Relaxed structures: PbSiCS

In a sheet of PbSiCS, every Pb atom was replaced by Ge, Sr, Sn or Ba. Each began in the structure of PbSiCS, and the atoms and the in-plane lattice relaxed within its symmetry.

A sheet of PbSiCS, relaxed in PBEsol (VASP):
4
Lattice="3.556 0 0 -1.778 3.0796 0 0 0 16.9503" pbc="T T F"
Pb 0 0 6.498
C 1.778 1.027 7.606
Si 1.778 1.027 9.327
S 0 2.053 10.451

A sheet of PbSiCS, relaxed in rev-vdW-DF2 (CP2K):
4
Lattice="3.6331 0 0 -1.8165 3.1463 0 0 0 16.9503" pbc="T T F"
Pb 0 0 6.484
C 1.817 1.049 7.61
Si 1.817 1.049 9.333
S 0 2.098 10.455

A sheet of GeSiCS, relaxed in PBEsol (VASP):
4
Lattice="3.3038 0 0 -1.6519 2.8611 0 0 0 16.6562" pbc="T T F"
Ge 0 0 6.513
C 1.652 0.954 7.354
Si 1.652 0.954 9.108
S 0 1.907 10.327

A sheet of GeSiCS, relaxed in rev-vdW-DF2 (CP2K):
4
Lattice="3.3704 0 0 -1.6852 2.9188 0 0 0 16.6562" pbc="T T F"
Ge 0 0 6.49
C 1.685 0.973 7.37
Si 1.685 0.973 9.118
S 0 1.946 10.324

A sheet of SrSiCS, unstable to distortion according to a learned potential, relaxed in PBEsol (VASP):
4
Lattice="3.6726 0 0 -1.8363 3.1806 0 0 0 16.9618" pbc="T T F"
Sr 0 0 6.472
C 1.836 1.06 7.62
Si 1.836 1.06 9.326
S 0 2.12 10.494

A sheet of SrSiCS, unstable to distortion according to a learned potential, relaxed in rev-vdW-DF2 (CP2K):
4
Lattice="3.7138 0 0 -1.8569 3.2163 0 0 0 16.9618" pbc="T T F"
Sr 0 0 6.449
C 1.857 1.072 7.62
Si 1.857 1.072 9.328
S 0 2.144 10.515

A sheet of SnSiCS, relaxed in PBEsol (VASP):
4
Lattice="3.4694 0 0 -1.7347 3.0046 0 0 0 16.9235" pbc="T T F"
Sn 0 0 6.541
C 1.735 1.002 7.559
Si 1.735 1.002 9.295
S 0 2.003 10.442

A sheet of SnSiCS, relaxed in rev-vdW-DF2 (CP2K):
4
Lattice="3.5413 0 0 -1.7707 3.0669 0 0 0 16.9235" pbc="T T F"
Sn 0 0 6.524
C 1.771 1.022 7.565
Si 1.771 1.022 9.302
S 0 2.045 10.445

A sheet of BaSiCS, unstable to distortion according to a learned potential, relaxed in PBEsol (VASP) (doubtful):
4
Lattice="3.6861 0 0 -1.8431 3.1923 0 0 0 17.0773" pbc="T T F"
Ba 0 0 6.408
C 1.843 1.064 7.721
Si 1.843 1.064 9.428
S 0 2.128 10.587

A sheet of BaSiCS, unstable to distortion according to a learned potential, relaxed in rev-vdW-DF2 (CP2K):
4
Lattice="3.7743 0 0 -1.8872 3.2687 0 0 0 17.0773" pbc="T T F"
Ba 0 0 6.368
C 1.887 1.09 7.729
Si 1.887 1.09 9.44
S 0 2.179 10.606

A sheet of BaSiCS, held on the lattice of PbSiCS, relaxed in PBEsol (VASP):
4
Lattice="3.5561 0 0 -1.7781 3.0797 0 0 0 16.9503" pbc="T T F"
Ba 0 0 6.295
C 1.778 1.027 7.666
Si 1.778 1.027 9.368
S 0 2.053 10.554

A sheet of BaSiCS, held on the lattice of PbSiCS, relaxed in rev-vdW-DF2 (CP2K):
4
Lattice="3.6331 0 0 -1.8165 3.1463 0 0 0 16.9503" pbc="T T F"
Ba 0 0 6.253
C 1.817 1.049 7.677
Si 1.817 1.049 9.381
S 0 2.098 10.573
